Relaxed structures: TeSe5

One point defect at a time was put into TeSe5: Se vacancy (site 1 of 5); Se vacancy (site 2 of 5). The perfect cell has 30 atoms. Its lattice was held, and the atoms relaxed.

A neutral Se vacancy (site 1 of 5) in TeSe5 (P1), 30-atom cell, relaxed in PBEsol (GPAW):
29
Lattice="6.0883 3.5128 -5.2665 -6.1258 -3.4842 -5.2856 -8.1514 7.009 -0.0458" pbc="T T T"
Se -2.721 -0.024 -9.012
Se -5.155 3.457 -8.842
Se -1.101 3.494 -8.816
Se -10.68 4.432 -7.197
Se -6.646 4.444 -7.165
Se -2.606 4.463 -7.162
Se -4.737 7.825 -7.107
Se -4.562 0.871 -7.036
Se -0.722 1.048 -6.704
Se -4.526 -0.835 -5.365
Se -4.625 6.134 -5.396
Se -8.662 -0.873 -5.315
Te -2.707 2.544 -5.254
Te 1.502 2.524 -5.3
Te -10.79 2.568 -5.332
Te -6.717 2.61 -5.318
Se -0.567 6.159 -5.288
Se -8.703 6.201 -5.238
Te -2.42 9.624 -5.13
Se -9.104 3.579 -3.557
Se -4.98 3.551 -3.643
Se -3.086 6.958 -3.628
Se -3.053 -0.037 -3.536
Se -0.993 3.578 -3.495
Se -7.153 6.958 -3.493
Se -4.577 0.9 -1.855
Se -0.446 0.919 -1.742
Se -2.644 4.406 -1.711
Se -6.793 4.484 -1.581

A neutral Se vacancy (site 2 of 5) in TeSe5 (P1), 30-atom cell, relaxed in PBEsol (GPAW):
29
Lattice="6.0883 3.5128 -5.2665 -6.1258 -3.4842 -5.2856 -8.1514 7.009 -0.0458" pbc="T T T"
Se -2.97 0.125 -8.833
Se -5.183 3.53 -8.781
Se -1.117 3.499 -8.806
Se -7.08 7.119 -8.828
Se -10.813 4.392 -7.246
Se -6.72 4.534 -7.069
Se -2.58 4.483 -7.096
Se -4.599 0.893 -6.979
Se -0.559 0.856 -6.954
Se -4.61 7.878 -7.019
Te -2.629 9.677 -5.379
Se -4.57 -0.899 -5.336
Se -8.727 -0.82 -5.276
Te 1.464 2.518 -5.285
Te -10.804 2.596 -5.34
Te -6.726 2.589 -5.296
Te -2.636 2.57 -5.258
Se -4.589 6.132 -5.314
Se -8.573 6.237 -5.309
Se -0.51 6.121 -5.243
Se -2.942 -0.085 -3.591
Se -9.105 3.607 -3.564
Se -3.114 6.967 -3.556
Se -5.03 3.539 -3.517
Se -0.987 3.577 -3.478
Se -4.501 0.815 -1.864
Se -0.46 0.913 -1.853
Se -6.644 4.327 -1.682
Se -2.61 4.412 -1.702
